Relaxed structures: TaReSi

One point defect at a time was put into TaReSi: Re-on-Si antisite (6-fold site); Si vacancy (9-fold site). The perfect cell has 27 atoms. Its lattice was held, and the atoms relaxed.

TaReSi (P31m), relaxed in vdW-DF3-opt2 (Quantum ESPRESSO):
{"group": "P31m", "cell": {"a": 6.864, "c": 3.261}, "sites": [["Re", "3c", 0, 0.2614, 0.5008], ["Si", "1a", 0, 0, 0.0009], ["Si", "2b", "1/3", "2/3", 0.4994], ["Ta", "3c", 0, 0.6002, 0.9993]]}

A neutral Re-on-Si antisite (6-fold site) in TaReSi (P31m), 27-atom cell, relaxed in r2SCAN (our DFT code):
{"group": "R3m", "cell": {"a": 11.841, "c": 9.829}, "sites": [["Re", "3a", 0, 0, 0.6633], ["Re", "9b", 0.1706, 0.0853, 0.8559], ["Re", "9b", 0.1729, 0.0865, 0.479], ["Re", "9b", 0.1782, 0.0891, 0.1685], ["Si", "3a", 0, 0, 0.0165], ["Si", "3a", 0, 0, 0.3215], ["Si", "18c", 0.0038, 0.3348, 0.4995], ["Ta", "9b", 0.0531, 0.5266, 0.9976], ["Ta", "9b", 0.0675, 0.5338, 0.6671], ["Ta", "9b", 0.0775, 0.5387, 0.3325]]}

A neutral Re-on-Si antisite (6-fold site) in TaReSi (P31m), 27-atom cell, relaxed in PBEsol (our DFT code):
{"group": "R3m", "cell": {"a": 11.844, "c": 9.73}, "sites": [["Re", "3a", 0, 0, 0.6634], ["Re", "9b", 0.1702, 0.0851, 0.8564], ["Re", "9b", 0.172, 0.086, 0.4779], ["Re", "9b", 0.184, 0.092, 0.1685], ["Si", "3a", 0, 0, 0.0207], ["Si", "3a", 0, 0, 0.3169], ["Si", "18c", 0.0044, 0.335, 0.4995], ["Ta", "9b", 0.054, 0.527, 0.9968], ["Ta", "9b", 0.0685, 0.5343, 0.6686], ["Ta", "9b", 0.078, 0.539, 0.3325]]}

A neutral Re-on-Si antisite (6-fold site) in TaReSi (P31m), 27-atom cell, relaxed in vdW-DF3-opt2 (Quantum ESPRESSO):
{"group": "R3m", "cell": {"a": 11.889, "c": 9.783}, "sites": [["Re", "3a", 0, 0, 0.6636], ["Re", "9b", 0.1704, 0.0852, 0.8566], ["Re", "9b", 0.1722, 0.0861, 0.4779], ["Re", "9b", 0.1837, 0.0918, 0.1686], ["Si", "3a", 0, 0, 0.0204], ["Si", "3a", 0, 0, 0.3173], ["Si", "18c", 0.0044, 0.335, 0.4994], ["Ta", "9b", 0.0537, 0.5269, 0.9969], ["Ta", "9b", 0.0686, 0.5343, 0.6684], ["Ta", "9b", 0.0783, 0.5391, 0.3324]]}

A neutral Re-on-Si antisite (6-fold site) in TaReSi (P31m), 27-atom cell, relaxed in r2SCAN+SOC (our DFT code):
{"group": "R3m", "cell": {"a": 11.819, "c": 9.866}, "sites": [["Re", "3a", 0, 0, 0.6639], ["Re", "9b", 0.1706, 0.0853, 0.8563], ["Re", "9b", 0.1726, 0.0863, 0.4783], ["Re", "9b", 0.1785, 0.0892, 0.1685], ["Si", "3a", 0, 0, 0.0168], ["Si", "3a", 0, 0, 0.3208], ["Si", "18c", 0.0038, 0.3347, 0.4995], ["Ta", "9b", 0.0526, 0.5263, 0.9977], ["Ta", "9b", 0.0674, 0.5337, 0.6672], ["Ta", "9b", 0.0777, 0.5388, 0.3325]]}

A neutral Si vacancy (9-fold site) in TaReSi (P31m), 27-atom cell, relaxed in r2SCAN (our DFT code):
{"group": "R3", "cell": {"a": 11.841, "c": 9.829}, "sites": [["Re", "9b", 0.1705, 0.7535, 0.8347], ["Re", "9b", 0.1719, 0.7532, 0.1659], ["Re", "9b", 0.1723, 0.753, 0.4998], ["Si", "3a", 0, 0, 0.4947], ["Si", "3a", 0, 0, 0.8394], ["Si", "9b", 0.0003, 0.6677, 0.6668], ["Si", "9b", 0.0025, 0.3347, 0.4999], ["Ta", "9b", 0.0644, 0.1911, 0.3241], ["Ta", "9b", 0.0648, 0.1969, 0.6659], ["Ta", "9b", 0.0651, 0.192, 0.0092]]}

A neutral Si vacancy (9-fold site) in TaReSi (P31m), 27-atom cell, relaxed in PBEsol (our DFT code):
{"group": "R3", "cell": {"a": 11.844, "c": 9.73}, "sites": [["Re", "9b", 0.1712, 0.7543, 0.8347], ["Re", "9b", 0.1726, 0.754, 0.1661], ["Re", "9b", 0.1731, 0.7537, 0.4996], ["Si", "3a", 0, 0, 0.4959], ["Si", "3a", 0, 0, 0.8382], ["Si", "9b", 0.0004, 0.6676, 0.6668], ["Si", "9b", 0.0022, 0.3345, 0.4999], ["Ta", "9b", 0.0644, 0.1899, 0.3241], ["Ta", "9b", 0.0652, 0.1909, 0.0094], ["Ta", "9b", 0.0656, 0.1974, 0.6659]]}

A neutral Si vacancy (9-fold site) in TaReSi (P31m), 27-atom cell, relaxed in vdW-DF3-opt2 (Quantum ESPRESSO):
{"group": "R3", "cell": {"a": 11.889, "c": 9.783}, "sites": [["Re", "9b", 0.1716, 0.754, 0.8348], ["Re", "9b", 0.1727, 0.7541, 0.1661], ["Re", "9b", 0.1731, 0.7536, 0.4994], ["Si", "3a", 0, 0, 0.496], ["Si", "3a", 0, 0, 0.8384], ["Si", "9b", 0.0004, 0.6662, 0.3334], ["Si", "9b", 0.0024, 0.3345, 0.4999], ["Ta", "9b", 0.0643, 0.1893, 0.3236], ["Ta", "9b", 0.0652, 0.1906, 0.0099], ["Ta", "9b", 0.0654, 0.1973, 0.6659]]}

A neutral Si vacancy (9-fold site) in TaReSi (P31m), 27-atom cell, relaxed in r2SCAN+SOC (our DFT code):
{"group": "R3", "cell": {"a": 11.819, "c": 9.866}, "sites": [["Re", "9b", 0.1705, 0.7536, 0.8346], ["Re", "9b", 0.1718, 0.7532, 0.1657], ["Re", "9b", 0.1723, 0.753, 0.4998], ["Si", "3a", 0, 0, 0.4944], ["Si", "3a", 0, 0, 0.8395], ["Si", "9b", 0.0003, 0.6677, 0.6667], ["Si", "9b", 0.0025, 0.3346, 0.5], ["Ta", "9b", 0.0642, 0.1914, 0.3243], ["Ta", "9b", 0.0647, 0.1966, 0.666], ["Ta", "9b", 0.0649, 0.1919, 0.0093]]}
